Relaxed structures: Ga5AlP3As3

One point defect at a time was put into Ga5AlP3As3: Ga-on-P antisite (site 1 of 3); As vacancy (site 3 of 3). The perfect cell has 24 atoms. Its lattice was held, and the atoms relaxed.

A neutral Ga-on-P antisite (site 1 of 3) in Ga5AlP3As3 (Pmm2), 24-atom cell, spin-polarized, relaxed in PBEsol (VASP):
24
Lattice="-3.9276 3.928 0 -3.9276 -3.928 0 3.9276 0 16.6338" pbc="T T T"
P -3.928 -1.964 1.276
P -3.928 1.964 1.331
Ga -1.981 -1.964 2.618
Ga -1.947 1.964 2.618
As -5.891 0 4.044
As -1.964 0 4.044
Al -3.928 0.021 5.471
Al 0 -0.021 5.471
As -3.928 -1.964 6.868
As -3.928 1.964 6.942
Ga -1.996 -1.964 8.332
Ga -1.931 1.964 8.332
As -1.964 0 9.774
As 1.964 0 9.774
Ga 0 -0.063 11.207
Ga -3.928 0.063 11.207
P 0 -1.964 12.589
Ga 0 1.964 12.579
Ga -1.914 -1.964 13.969
Ga -2.014 1.964 13.969
P -1.964 0 15.294
P 1.964 0 15.294
Ga 0 0.025 16.619
Ga 0 3.903 16.619

A neutral As vacancy (site 3 of 3) in Ga5AlP3As3 (Pmm2), 24-atom cell, relaxed in PBEsol (VASP):
23
Lattice="-3.9276 3.928 0 -3.9276 -3.928 0 3.9276 0 16.6338" pbc="T T T"
P -3.954 -2.017 1.294
P -3.931 1.911 1.294
Ga -1.979 -1.956 2.638
Ga -1.979 1.974 2.683
As -1.979 0.01 4.139
As -5.906 0.062 4.148
Al -3.936 0.13 5.63
Al -0.021 0.13 5.63
As -4.186 -1.809 7.153
As -3.7 2.12 7.153
Ga -1.979 -1.383 7.94
Ga -1.979 2.616 9.227
As -1.979 0.149 9.786
Ga -4.039 -0.294 11.041
Ga 0.082 -0.294 11.041
P -0.057 -2.227 12.437
P 0.027 1.701 12.437
Ga -1.979 -2.099 13.847
Ga -1.979 1.77 13.781
P 1.949 -0.154 15.171
P -1.979 -0.128 15.204
Ga -0.004 -0.078 16.555
Ga -0.026 3.85 16.555
